Relaxed structures: Si2CGe

In Si2CGe, every Si atom was replaced by Sn or Pb. Each began in the structure of Si2CGe, and the atoms and the lattice relaxed within its symmetry.

Si2CGe (P3m1), relaxed in PBE+D3(BJ) (VASP):
{"group": "P3m1", "cell": {"a": 3.418, "c": 5.952}, "sites": [["C", "1b", "1/3", "2/3", 0.8744], ["Ge", "1c", "2/3", "1/3", 0.361], ["Si", "1b", "1/3", "2/3", 0.5543], ["Si", "1c", "2/3", "1/3", 0.9603]]}

Si2CGe (P3m1), relaxed in LDA (CP2K):
{"group": "P3m1", "cell": {"a": 3.394, "c": 5.863}, "sites": [["C", "1b", "1/3", "2/3", 0.8731], ["Ge", "1c", "2/3", "1/3", 0.3641], ["Si", "1b", "1/3", "2/3", 0.5501], ["Si", "1c", "2/3", "1/3", 0.9627]]}

Sn2CGe (P3m1), relaxed in PBEsol (our DFT code):
{"group": "P3m1", "cell": {"a": 3.89, "c": 6.634}, "sites": [["C", "1b", "1/3", "2/3", 0.8758], ["Ge", "1c", "2/3", "1/3", 0.3648], ["Sn", "1b", "1/3", "2/3", 0.5433], ["Sn", "1c", "2/3", "1/3", 0.9662]]}

Sn2CGe (P3m1), relaxed in r2SCAN (our DFT code):
{"group": "P3m1", "cell": {"a": 3.919, "c": 6.618}, "sites": [["C", "1b", "1/3", "2/3", 0.8746], ["Ge", "1c", "2/3", "1/3", 0.3675], ["Sn", "1b", "1/3", "2/3", 0.5399], ["Sn", "1c", "2/3", "1/3", 0.9681]]}

Sn2CGe (P3m1), relaxed in LDA (CP2K):
{"group": "P3m1", "cell": {"a": 3.839, "c": 6.506}, "sites": [["C", "1b", "1/3", "2/3", 0.8738], ["Ge", "1c", "2/3", "1/3", 0.3676], ["Sn", "1b", "1/3", "2/3", 0.5392], ["Sn", "1c", "2/3", "1/3", 0.9694]]}

Pb2CGe (P3m1), relaxed in PBEsol (our DFT code):
{"group": "P3m1", "cell": {"a": 4.022, "c": 7.011}, "sites": [["C", "1b", "1/3", "2/3", 0.8748], ["Ge", "1c", "2/3", "1/3", 0.3619], ["Pb", "1b", "1/3", "2/3", 0.5471], ["Pb", "1c", "2/3", "1/3", 0.9661]]}

Pb2CGe (P3m1), relaxed in PBE+D3(BJ) (VASP):
{"group": "P3m1", "cell": {"a": 4.078, "c": 7.064}, "sites": [["C", "1b", "1/3", "2/3", 0.8759], ["Ge", "1c", "2/3", "1/3", 0.3622], ["Pb", "1b", "1/3", "2/3", 0.5455], ["Pb", "1c", "2/3", "1/3", 0.9664]]}

Pb2CGe (P3m1), relaxed in r2SCAN (our DFT code):
{"group": "P3m1", "cell": {"a": 4.081, "c": 6.936}, "sites": [["C", "1b", "1/3", "2/3", 0.8747], ["Ge", "1c", "2/3", "1/3", 0.3668], ["Pb", "1b", "1/3", "2/3", 0.5411], ["Pb", "1c", "2/3", "1/3", 0.9674]]}

Pb2CGe (P3m1), relaxed in LDA (CP2K):
{"group": "P3m1", "cell": {"a": 3.961, "c": 6.724}, "sites": [["C", "1b", "1/3", "2/3", 0.8743], ["Ge", "1c", "2/3", "1/3", 0.3671], ["Pb", "1b", "1/3", "2/3", 0.5392], ["Pb", "1c", "2/3", "1/3", 0.9693]]}
